Orthorhombic MoCoPt2 from first principles

This crystal was built from MoCo3 (P63/mmc) by replacing 66.7% of the Co by Pt in an ordered pattern.

We optimised the atoms and lattice with plane-wave r2SCAN in our DFT code, keeping the symmetry. For comparison we relaxed it with the hybrid HSE06 (our DFT code) and PBEsol (our DFT code).

Computing times, on virtual CPUs of a shared AMD EPYC server
Method | k-points | One run
r2SCAN (our DFT code) | 9×9×10 | 90 s on 4 CPUs
PBEsol (our DFT code) | 9×9×10 | 75 s on 2 CPUs
r2SCAN-L (VASP) | 9×9×10 | not given
r2SCAN (our DFT code, second run) | 9×9×10 | 2.1 min on 4 CPUs
HSE06 (our DFT code) | 7×7×8 | 68 s on 16 CPUs
HISS (our DFT code) | 7×7×8 | 78 s on 16 CPUs
PBEsol+DMFT (w2dynamics) | 8×8×8 | not given
One run is the wall time to compute the 8-atom cell from scratch, at fixed geometry with those k-points, plus any analysis of its bands, orbitals and charges, which differs between methods. DMFT's k-points and times are for primitive cells, which can have fewer atoms, and one run covers its bands and all the iterations of its loop.

r2SCAN tends to overstate a metal's moments. HSE06 tends to make a metal's bands too wide and its moments too large, so a GGA is often nearer to measurement. Bulk MoCoPt2 was computed with parallel spins. At its relaxed geometry under PBEsol, the lower of two antiparallel starts ends within 15 meV per magnetic atom, so the true order is left open. That test may not hold for r2SCAN, which finds much larger moments.

The crystal is orthorhombic (Cmcm). Its primitive cell in extended XYZ format, in Å:
8
Lattice="5.3756 0 0 -2.6878 4.8362 0 0 0 4.3883" pbc="T T T"
Co 2.688 3.251 1.097
Co 0 1.585 3.291
Pt -1.351 3.985 3.291
Pt 4.038 0.851 1.097
Pt 1.337 0.851 1.097
Pt 1.351 3.985 3.291
Mo 0 3.173 1.097
Mo 2.688 1.663 3.291

Method | Formation energy (eV/atom) | Spin moment per atom (μB) | Volume per atom (Å³) | Bulk modulus (GPa)
r2SCAN | −0.183 | 0.58 | 14.26 | n/a
HSE06 | n/a | 0.82 | n/a | n/a
PBEsol | −0.205 | 0.18 | 13.80 | 287

It has no band gap in r2SCAN, and the states at the Fermi level are mainly Mo d, Co d and Pt d. It has none in HSE06 or HISS either. Local-orbital PBEsol in the program CP2K has no result, as it failed a test of convergence. Dynamical mean-field theory (PBEsol+DMFT in w2dynamics; U = 7.3 eV and J = 0.88 eV on Co d; U = 3.2 eV and J = 0.53 eV on Mo d) describes the paramagnet at 600 K. Such results depend on U and J. The paramagnet is a Fermi liquid. It has a mass enhancement of 1.6 and no large unscreened d moment.

At 0 K, r2SCAN finds no imaginary vibration at the zone centre, though HSE06 finds it unstable, with imaginary vibration at the zone centre (down to 80i cm⁻¹). Its r2SCAN energy of mixing from MoCo3 and MoPt3 in the P63/mmc structure is −53 meV/atom.